TiIr8 (I4/mmm)

The starting structure is a calculated one from the Open Quantum Materials Database.

How was it computed?
r2SCAN: meta-GGA DFT (VASP), gave the structure
PBEsol: plane-wave DFT (VASP), relaxed for itself
PET-OMat-S: machine-learned potential, relaxed for itself

Computing times, on virtual CPUs of a shared Intel Xeon server
Method | k-points | One run
r2SCAN (VASP) | 8×8×8 | 3.7 min on 2 CPUs
PBEsol (VASP) | 8×8×8 | 3.5 min on 1 CPU
OFR2 (VASP) | 8×8×8 | 2 min on 2 CPUs
PET-OMat-S | n/a | under 1 s on 1 CPU
One run is the wall time to compute the 9-atom cell from scratch, at fixed geometry with those k-points, plus any analysis of its bands, orbitals and charges, which differs between methods.

The density of states is a broadened average over interpolated bands, and can be 20% or more from the value at the Fermi level itself.

Where are the atoms?
{"space_group": "I4/mmm (No. 139)", "abc_angstrom": [8.173, 8.173, 3.866], "angles": [90, 90, 90], "sites": [["Ti", "2a", 0, 0, 0], ["Ir", "8h", 0.3345, 0.3345, 0], ["Ir", "8i", 0, 0.3308, 0]]}

What does the calculation predict?
Property | r2SCAN | PBEsol | PET-OMat-S
Formation energy (eV/atom) | −0.296 | −0.274 | −0.268
Volume per atom (Å³) | 14.35 | 14.11 | 14.59
Bulk modulus (GPa) | n/a | 359 | 305
Density of states at E_F (states/eV per atom) | 1.01 | 1.00 | n/a
Shear modulus (GPa) | n/a | 210 | 177
Debye temperature from elasticity (K) | n/a | 435 | 403
Highest phonon at Γ (cm⁻¹) | n/a | 277 | 249

It has no band gap in r2SCAN, and the states at the Fermi level are mainly Ir d.

What is known of its stability?
At 0 K, PBEsol finds no imaginary vibration at the zone centre.